Relaxed structures: NbV5

A uniaxial stress strained NbV5 along [0001]. Positive strain is tensile. Indices refer to the conventional cell of the ordered crystal (P-3m1). On the cubic axes of the simpler crystal in which V and Nb aren't told apart, [0001] is of the type <111>. The atoms and the rest of the lattice relaxed, so that the only stress is the imposed one.

NbV5 (P-3m1), relaxed in PBEsol (VASP):
{"group": "P-3m1", "cell": {"a": 4.271, "c": 5.219}, "sites": [["Nb", "1a", 0, 0, 0], ["V", "1b", 0, 0, 0.5], ["V", "2d", "1/3", "2/3", 0.1752], ["V", "2d", "1/3", "2/3", 0.655]]}

NbV5 (P-3m1), -2% uniaxial strain along [0001], relaxed in r2SCAN (VASP):
{"group": "P-3m1", "cell": {"a": 4.344, "c": 5.161}, "sites": [["Nb", "1a", 0, 0, 0], ["V", "1b", 0, 0, 0.5], ["V", "2d", "1/3", "2/3", 0.1745], ["V", "2d", "1/3", "2/3", 0.654]]}

NbV5 (P-3m1), -2% uniaxial strain along [0001], relaxed in PBEsol (VASP):
{"group": "P-3m1", "cell": {"a": 4.308, "c": 5.114}, "sites": [["Nb", "1a", 0, 0, 0], ["V", "1b", 0, 0, 0.5], ["V", "2d", "1/3", "2/3", 0.175], ["V", "2d", "1/3", "2/3", 0.655]]}

NbV5 (P-3m1), -1% uniaxial strain along [0001], relaxed in r2SCAN (VASP):
{"group": "P-3m1", "cell": {"a": 4.325, "c": 5.214}, "sites": [["Nb", "1a", 0, 0, 0], ["V", "1b", 0, 0, 0.5], ["V", "2d", "1/3", "2/3", 0.1746], ["V", "2d", "1/3", "2/3", 0.6536]]}

NbV5 (P-3m1), -1% uniaxial strain along [0001], relaxed in PBEsol (VASP):
{"group": "P-3m1", "cell": {"a": 4.289, "c": 5.166}, "sites": [["Nb", "1a", 0, 0, 0], ["V", "1b", 0, 0, 0.5], ["V", "2d", "1/3", "2/3", 0.175], ["V", "2d", "1/3", "2/3", 0.6547]]}

NbV5 (P-3m1), +1% uniaxial strain along [0001], relaxed in r2SCAN (VASP):
{"group": "P-3m1", "cell": {"a": 4.29, "c": 5.319}, "sites": [["Nb", "1a", 0, 0, 0], ["V", "1b", 0, 0, 0.5], ["V", "2d", "1/3", "2/3", 0.1749], ["V", "2d", "1/3", "2/3", 0.6541]]}

NbV5 (P-3m1), +1% uniaxial strain along [0001], relaxed in PBEsol (VASP):
{"group": "P-3m1", "cell": {"a": 4.253, "c": 5.271}, "sites": [["Nb", "1a", 0, 0, 0], ["V", "1b", 0, 0, 0.5], ["V", "2d", "1/3", "2/3", 0.1754], ["V", "2d", "1/3", "2/3", 0.6554]]}

NbV5 (P-3m1), +2% uniaxial strain along [0001], relaxed in r2SCAN (VASP):
{"group": "P-3m1", "cell": {"a": 4.272, "c": 5.372}, "sites": [["Nb", "1a", 0, 0, 0], ["V", "1b", 0, 0, 0.5], ["V", "2d", "1/3", "2/3", 0.1753], ["V", "2d", "1/3", "2/3", 0.6548]]}

NbV5 (P-3m1), +2% uniaxial strain along [0001], relaxed in PBEsol (VASP):
{"group": "P-3m1", "cell": {"a": 4.235, "c": 5.323}, "sites": [["Nb", "1a", 0, 0, 0], ["V", "1b", 0, 0, 0.5], ["V", "2d", "1/3", "2/3", 0.1757], ["V", "2d", "1/3", "2/3", 0.656]]}

NbV5 (P-3m1), +2% uniaxial strain along [0001], other dimensions held, relaxed in r2SCAN (VASP):
{"group": "P-3m1", "cell": {"a": 4.307, "c": 5.372}, "sites": [["Nb", "1a", 0, 0, 0], ["V", "1b", 0, 0, 0.5], ["V", "2d", "1/3", "2/3", 0.1757], ["V", "2d", "1/3", "2/3", 0.6543]]}

NbV5 (P-3m1), +2% uniaxial strain along [0001], other dimensions held, relaxed in PBEsol (VASP):
{"group": "P-3m1", "cell": {"a": 4.271, "c": 5.323}, "sites": [["Nb", "1a", 0, 0, 0], ["V", "1b", 0, 0, 0.5], ["V", "2d", "1/3", "2/3", 0.1759], ["V", "2d", "1/3", "2/3", 0.6555]]}
